Relaxed structures: HfZr2NbO8

In HfZr2NbO8, every O atom was replaced by S or Se. Each began in the structure of HfZr2NbO8, and the atoms and the lattice relaxed within its symmetry.

HfZr2NbS8 (Pmm2), unstable to distortion according to a learned potential, relaxed in PBEsol (VASP):
{"group": "Pmm2", "cell": {"a": 4.321, "b": 4.321, "c": 12.455}, "sites": [["Hf", "1a", 0, 0, 0.997], ["Nb", "1d", 0.5, 0.5, 0.7505], ["S", "1b", 0, 0.5, 0.144], ["S", "1b", 0, 0.5, 0.3986], ["S", "1b", 0, 0.5, 0.6536], ["S", "1b", 0, 0.5, 0.8917], ["S", "1c", 0.5, 0, 0.0993], ["S", "1c", 0.5, 0, 0.3545], ["S", "1c", 0.5, 0, 0.6104], ["S", "1c", 0.5, 0, 0.8479], ["Zr", "1a", 0, 0, 0.5029], ["Zr", "1d", 0.5, 0.5, 0.2495]]}
